Relaxed structures: LaTaSi3

Films of LaTaSi3 with (11-20) faces were cut to different thicknesses. Each has the bulk's composition, and bare surfaces. Indices refer to the conventional cell of the ordered crystal (P63/mmc). The in-plane lattice was held at the bulk's, and all atoms relaxed.

LaTaSi3 (P63/mmc), relaxed in PBEsol:
{"group": "P6_3/mmc", "cell": {"a": 6.176, "c": 5.719}, "sites": [["La", "2d", "1/3", "2/3", 0.75], ["Si", "6h", 0.2032, 0.4064, 0.25], ["Ta", "2a", 0, 0, 0]]}

The (11-20) surface of LaTaSi3 (P63/mmc), 6.2 Å film, relaxed in r2SCAN:
20
Lattice="5.8039 0 0 0 10.7566 0 0 0 18.499" pbc="T T F"
Si 4.353 1.187 6.361
Si 1.451 9.569 6.361
Si 4.353 3.313 7.352
Si 1.451 7.443 7.352
La 1.451 1.772 7.675
La 4.353 8.984 7.675
Ta 0 5.378 8.005
Ta 2.902 5.378 8.005
Si 4.353 1.09 8.727
Si 1.451 9.667 8.727
Si 1.451 4.289 9.772
Si 4.353 6.468 9.772
Ta 0 0 10.494
Ta 2.902 0 10.494
La 4.353 3.606 10.824
La 1.451 7.15 10.824
Si 1.451 2.065 11.147
Si 4.353 8.691 11.147
Si 1.451 4.191 12.138
Si 4.353 6.566 12.138

The (11-20) surface of LaTaSi3 (P63/mmc), 6.2 Å film, relaxed in PBEsol:
20
Lattice="5.719 0 0 0 10.6967 0 0 0 18.499" pbc="T T F"
Si 4.289 1.04 6.401
Si 1.43 9.656 6.401
Si 4.289 3.226 7.36
Si 1.43 7.471 7.36
La 1.43 1.783 7.775
La 4.289 8.913 7.775
Ta 0 5.348 7.919
Ta 2.86 5.348 7.919
Si 4.289 1.059 8.778
Si 1.43 9.638 8.778
Si 1.43 4.289 9.721
Si 4.289 6.407 9.721
Ta 0 0 10.581
Ta 2.86 0 10.581
La 4.289 3.565 10.724
La 1.43 7.132 10.724
Si 1.43 2.123 11.139
Si 4.289 8.574 11.139
Si 1.43 4.308 12.098
Si 4.289 6.389 12.098

The (11-20) surface of LaTaSi3 (P63/mmc), 9.3 Å film, relaxed in r2SCAN:
30
Lattice="5.8039 0 0 0 10.7566 0 0 0 21.5869" pbc="T T F"
Si 4.353 1.119 6.515
Si 1.451 9.638 6.515
Si 4.353 3.308 7.36
Si 1.451 7.449 7.36
La 1.451 1.8 7.692
La 4.353 8.957 7.692
Ta 0 5.378 7.896
Ta 2.902 5.378 7.896
Si 4.353 1.035 8.861
Si 1.451 9.721 8.861
Si 1.451 4.229 9.585
Si 4.353 6.528 9.585
Ta 0 0 10.793
Ta 2.902 0 10.793
Si 1.451 2.163 10.793
La 4.353 3.597 10.793
La 1.451 7.159 10.793
Si 4.353 8.593 10.793
Si 1.451 4.229 12.002
Si 4.353 6.528 12.002
Si 4.353 1.035 12.726
Si 1.451 9.721 12.726
Ta 0 5.378 13.691
Ta 2.902 5.378 13.691
La 1.451 1.8 13.895
La 4.353 8.957 13.895
Si 4.353 3.308 14.227
Si 1.451 7.449 14.227
Si 4.353 1.119 15.072
Si 1.451 9.638 15.072

The (11-20) surface of LaTaSi3 (P63/mmc), 9.3 Å film, relaxed in PBEsol:
30
Lattice="5.719 0 0 0 10.6967 0 0 0 21.5869" pbc="T T F"
Si 4.289 0.989 6.495
Si 1.43 9.708 6.495
Si 4.289 3.205 7.396
Si 1.43 7.491 7.396
La 1.43 1.801 7.793
Ta 0 5.348 7.816
Ta 2.86 5.348 7.816
La 4.289 8.896 7.793
Si 4.289 1.049 8.875
Si 1.43 9.648 8.875
Si 1.43 4.286 9.599
Si 4.289 6.41 9.599
Ta 0 0 10.793
Ta 2.86 0 10.793
Si 1.43 2.174 10.793
La 4.289 3.563 10.793
La 1.43 7.134 10.793
Si 4.289 8.523 10.793
Si 1.43 4.286 11.988
Si 4.289 6.41 11.988
Si 4.289 1.049 12.712
Si 1.43 9.648 12.712
La 1.43 1.801 13.794
Ta 0 5.348 13.77
Ta 2.86 5.348 13.77
La 4.289 8.896 13.794
Si 4.289 3.205 14.191
Si 1.43 7.491 14.191
Si 4.289 0.989 15.092
Si 1.43 9.708 15.092

The (11-20) surface of LaTaSi3 (P63/mmc), 12.4 Å film, relaxed in r2SCAN:
40
Lattice="5.8039 0 0 0 10.7566 0 0 0 24.6748" pbc="T T F"
Si 4.353 1.104 6.46
Si 1.451 9.652 6.46
Si 4.353 3.282 7.36
Si 1.451 7.474 7.36
La 1.451 1.824 7.714
La 4.353 8.933 7.714
Ta 0 5.378 7.893
Ta 2.902 5.378 7.893
Si 4.353 1.037 8.808
Si 1.451 9.72 8.808
Si 1.451 4.274 9.635
Si 4.353 6.483 9.635
Ta 0 0 10.724
Ta 2.902 0 10.724
Si 1.451 2.18 10.839
La 4.353 3.612 10.757
La 1.451 7.144 10.757
Si 4.353 8.577 10.839
Si 1.451 4.249 12.061
Si 4.353 6.508 12.061
Si 4.353 1.13 12.614
Si 1.451 9.627 12.614
Si 4.353 3.198 13.835
Si 1.451 7.558 13.835
La 1.451 1.766 13.917
La 4.353 8.99 13.917
Ta 0 5.378 13.951
Ta 2.902 5.378 13.951
Si 4.353 1.104 15.04
Si 1.451 9.652 15.04
Si 1.451 4.341 15.867
Si 4.353 6.415 15.867
Ta 0 0 16.782
Ta 2.902 0 16.782
La 4.353 3.555 16.961
La 1.451 7.202 16.961
Si 1.451 2.096 17.315
Si 4.353 8.661 17.315
Si 1.451 4.274 18.215
Si 4.353 6.482 18.215

The (11-20) surface of LaTaSi3 (P63/mmc), 12.4 Å film, relaxed in PBEsol:
40
Lattice="5.719 0 0 0 10.6967 0 0 0 24.6748" pbc="T T F"
Si 4.289 1.008 6.469
Si 1.43 9.689 6.469
Si 4.289 3.215 7.393
Si 1.43 7.482 7.393
La 1.43 1.809 7.797
La 4.289 8.888 7.797
Ta 0 5.348 7.867
Ta 2.86 5.348 7.867
Si 4.289 1.044 8.837
Si 1.43 9.653 8.837
Si 1.43 4.274 9.639
Si 4.289 6.423 9.639
Ta 0 0 10.74
Ta 2.86 0 10.74
La 4.289 3.578 10.768
La 1.43 7.119 10.768
Si 1.43 2.165 10.855
Si 4.289 8.532 10.855
Si 1.43 4.244 12.054
Si 4.289 6.453 12.054
Si 4.289 1.105 12.621
Si 1.43 9.592 12.621
Si 4.289 3.183 13.819
Si 1.43 7.514 13.819
La 1.43 1.77 13.906
Ta 0 5.348 13.935
Ta 2.86 5.348 13.935
La 4.289 8.926 13.906
Si 4.289 1.074 15.035
Si 1.43 9.622 15.035
Si 1.43 4.304 15.838
Si 4.289 6.392 15.838
Ta 0 0 16.808
Ta 2.86 0 16.808
La 4.289 3.539 16.878
La 1.43 7.158 16.878
Si 1.43 2.134 17.282
Si 4.289 8.563 17.282
Si 1.43 4.34 18.206
Si 4.289 6.356 18.206
